Relaxed structures: VPt2SSe5

In VPt2SSe5, the spins of the V atoms were started parallel, alternating in sign from one plane of V to the next, or absent. The atoms, the lattice and the sizes of the moments relaxed in each state.

VPt2SSe5 (P3m1), spins ferromagnetic, unstable to distortion according to a learned potential, relaxed in rVV10:
{"group": "P3m1", "cell": {"a": 3.709, "c": 16.076}, "sites": [["Pt", "1a", 0, 0, 0.3421], ["Pt", "1a", 0, 0, 0.6592], ["S", "1b", "1/3", "2/3", 0.418], ["Se", "1b", "1/3", "2/3", 0.0906], ["Se", "1b", "1/3", "2/3", 0.745], ["Se", "1c", "2/3", "1/3", 0.2575], ["Se", "1c", "2/3", "1/3", 0.574], ["Se", "1c", "2/3", "1/3", 0.9123], ["V", "1a", 0, 0, 0.0014]]}

VPt2SSe5 (P3m1), spins alternating (0001) planes, relaxed in rVV10:
{"group": "P3m1", "cell": {"a": 3.709, "c": 16.074}, "sites": [["Pt", "1c", "2/3", "1/3", 0.3407], ["Pt", "1c", "2/3", "1/3", 0.658], ["S", "1a", 0, 0, 0.582], ["Se", "1a", 0, 0, 0.2549], ["Se", "1a", 0, 0, 0.9094], ["Se", "1b", "1/3", "2/3", 0.0877], ["Se", "1b", "1/3", "2/3", 0.426], ["Se", "1b", "1/3", "2/3", 0.7426], ["V", "1c", "2/3", "1/3", 0.9986]]}

VPt2SSe5 (started in P3m1), spins alternating (10-10) planes, relaxed in rVV10:
{"group": "Pm", "cell": {"a": 6.444, "b": 3.691, "c": 16.086, "beta": 90.04}, "sites": [["Pt", "1a", 0.0016, 0, 0.3419], ["Pt", "1a", 0.9982, 0, 0.6596], ["Pt", "1b", 0.4982, 0.5, 0.6595], ["Pt", "1b", 0.5016, 0.5, 0.3418], ["S", "1a", 0.3344, 0, 0.4179], ["S", "1b", 0.8343, 0.5, 0.4179], ["Se", "1a", 0.331, 0, 0.7453], ["Se", "1a", 0.3367, 0, 0.0916], ["Se", "1a", 0.6633, 0, 0.9121], ["Se", "1a", 0.6657, 0, 0.5741], ["Se", "1a", 0.669, 0, 0.2572], ["Se", "1b", 0.1627, 0.5, 0.9112], ["Se", "1b", 0.1656, 0.5, 0.5742], ["Se", "1b", 0.1687, 0.5, 0.2573], ["Se", "1b", 0.8307, 0.5, 0.7453], ["Se", "1b", 0.8361, 0.5, 0.0906], ["V", "1a", 0.0039, 0, 0.0021], ["V", "1b", 0.4982, 0.5, 0.0005]]}

VPt2SSe5 (P3m1), no spin, relaxed in rVV10:
{"group": "P3m1", "cell": {"a": 3.678, "c": 16.329}, "sites": [["Pt", "1a", 0, 0, 0.3423], ["Pt", "1a", 0, 0, 0.6591], ["S", "1b", "1/3", "2/3", 0.418], ["Se", "1b", "1/3", "2/3", 0.0907], ["Se", "1b", "1/3", "2/3", 0.7446], ["Se", "1c", "2/3", "1/3", 0.2579], ["Se", "1c", "2/3", "1/3", 0.574], ["Se", "1c", "2/3", "1/3", 0.9121], ["V", "1a", 0, 0, 0.0013]]}
